Crystal record: RuCoNiAl6 (Imm2)

RuCoNiAl6 was derived from RuCoNiSi6 (Imm2; itself made from CoSi2 by substitution) by replacing Si by Al.

PBEsol: plane-wave DFT, gave the structure
PET-OMat-S: machine-learned potential, relaxed for itself

Computing times, on virtual CPUs of a shared Intel Xeon (Granite Rapids) server
Method | k-points | One run
PBEsol | 9×9×9 | 2 min on 2 CPUs
r2SCAN | 9×9×9 | 3.3 min on 2 CPUs
PET-OMat-S | n/a | under 1 s on 1 CPU
One run is the wall time to compute the 9-atom cell from scratch, at fixed geometry with those k-points, plus any analysis of its bands, orbitals and charges, which differs between methods.

The density of states is a broadened average over interpolated bands, and can be 20% or more from the value at the Fermi level itself. The properties listed below are for a state with no moment on Co or Ni.

data_RuCoNiAl6
_symmetry_space_group_name_H-M 'Imm2'
_symmetry_Int_Tables_number 44
_cell_length_a 4.011
_cell_length_b 5.709
_cell_length_c 12.088
_cell_angle_alpha 90
_cell_angle_beta 90
_cell_angle_gamma 90
loop_
_atom_site_label
_atom_site_fract_x
_atom_site_fract_y
_atom_site_fract_z
Al1 0 0.2413 0.502
Al2 0 0.2564 0.1682
Al3 0 0.2511 0.8299
Co1 0 0 0.6682
Ni1 0 0 0.3322
Ru1 0 0 0.9994

At 0 K, PET-OMat-S finds it unstable, with imaginary vibration in a supercell of 36 atoms (down to 43i cm⁻¹).

Method | Formation energy (eV/atom) | Volume per atom (Å³) | Bulk modulus (GPa) | Density of states at E_F (states/eV per atom)
PBEsol | −0.322 | 15.38 | n/a | 0.55
PET-OMat-S | −0.349 | 15.78 | 116 | n/a

It has no band gap in PBEsol.